Relaxed structures: LaLu2Cu

In LaLu2Cu, a fraction x of the Cu atoms was replaced by Ag. Every composition used one cell of 8 atoms with 2 of these sites, and the atoms and the lattice relaxed.

LaLu2Cu (P4mm), relaxed in PBEsol (our DFT code):
{"group": "P4mm", "cell": {"a": 3.454, "c": 8.425}, "sites": [["Cu", "1a", 0, 0, 0.2309], ["La", "1b", 0.5, 0.5, 0.9933], ["Lu", "1a", 0, 0, 0.6828], ["Lu", "1b", 0.5, 0.5, 0.402]]}

LaLu2Cu (P4mm), relaxed in optPBE-vdW (VASP):
{"group": "P4mm", "cell": {"a": 3.525, "c": 8.602}, "sites": [["Cu", "1b", 0.5, 0.5, 0.2322], ["La", "1a", 0, 0, 0.9913], ["Lu", "1a", 0, 0, 0.4035], ["Lu", "1b", 0.5, 0.5, 0.6819]]}

La2Lu4CuAg (I4mm), relaxed in PBEsol (our DFT code):
{"group": "I4mm", "cell": {"a": 4.941, "c": 17.081}, "sites": [["Ag", "2a", 0, 0, 0.1135], ["Cu", "2a", 0, 0, 0.6178], ["La", "4b", 0, 0.5, 0.4922], ["Lu", "2a", 0, 0, 0.3421], ["Lu", "2a", 0, 0, 0.8411], ["Lu", "4b", 0, 0.5, 0.2049]]}

La2Lu4CuAg (I4mm), relaxed in optPBE-vdW (VASP):
{"group": "I4mm", "cell": {"a": 5.036, "c": 17.463}, "sites": [["Ag", "2a", 0, 0, 0.1137], ["Cu", "2a", 0, 0, 0.6184], ["La", "4b", 0, 0.5, 0.4913], ["Lu", "2a", 0, 0, 0.3417], ["Lu", "2a", 0, 0, 0.8407], ["Lu", "4b", 0, 0.5, 0.2059]]}

La2Lu4CuAg (I4mm), relaxed in r2SCAN+SOC (our DFT code):
{"group": "I4mm", "cell": {"a": 4.993, "c": 17.624}, "sites": [["Ag", "2a", 0, 0, 0.115], ["Cu", "2a", 0, 0, 0.6217], ["La", "4b", 0, 0.5, 0.493], ["Lu", "2a", 0, 0, 0.341], ["Lu", "2a", 0, 0, 0.839], ["Lu", "4b", 0, 0.5, 0.2031]]}

La2Lu4CuAg (I4mm), relaxed in HSE06 (our DFT code):
{"group": "I4mm", "cell": {"a": 5.031, "c": 18.088}, "sites": [["Ag", "2a", 0, 0, 0.1138], ["Cu", "2a", 0, 0, 0.6175], ["La", "4b", 0, 0.5, 0.4947], ["Lu", "2a", 0, 0, 0.3424], ["Lu", "2a", 0, 0, 0.8416], ["Lu", "4b", 0, 0.5, 0.2022]]}

LaLu2Ag (P4mm), relaxed in r2SCAN (our DFT code):
{"group": "P4mm", "cell": {"a": 3.557, "c": 8.957}, "sites": [["Ag", "1a", 0, 0, 0.2326], ["La", "1b", 0.5, 0.5, 0.9796], ["Lu", "1a", 0, 0, 0.6819], ["Lu", "1b", 0.5, 0.5, 0.4148]]}

LaLu2Ag (P4mm), relaxed in PBEsol (our DFT code):
{"group": "P4mm", "cell": {"a": 3.509, "c": 8.715}, "sites": [["Ag", "1b", 0.5, 0.5, 0.2293], ["La", "1a", 0, 0, 0.9774], ["Lu", "1a", 0, 0, 0.4179], ["Lu", "1b", 0.5, 0.5, 0.6843]]}

LaLu2Ag (P4mm), relaxed in optPBE-vdW (VASP):
{"group": "P4mm", "cell": {"a": 3.584, "c": 8.866}, "sites": [["Ag", "1b", 0.5, 0.5, 0.2296], ["La", "1a", 0, 0, 0.9759], ["Lu", "1a", 0, 0, 0.4199], ["Lu", "1b", 0.5, 0.5, 0.6834]]}

LaLu2Ag (P4mm), relaxed in r2SCAN+SOC (our DFT code):
{"group": "P4mm", "cell": {"a": 3.552, "c": 8.945}, "sites": [["Ag", "1b", 0.5, 0.5, 0.2331], ["La", "1a", 0, 0, 0.979], ["Lu", "1a", 0, 0, 0.4152], ["Lu", "1b", 0.5, 0.5, 0.6816]]}
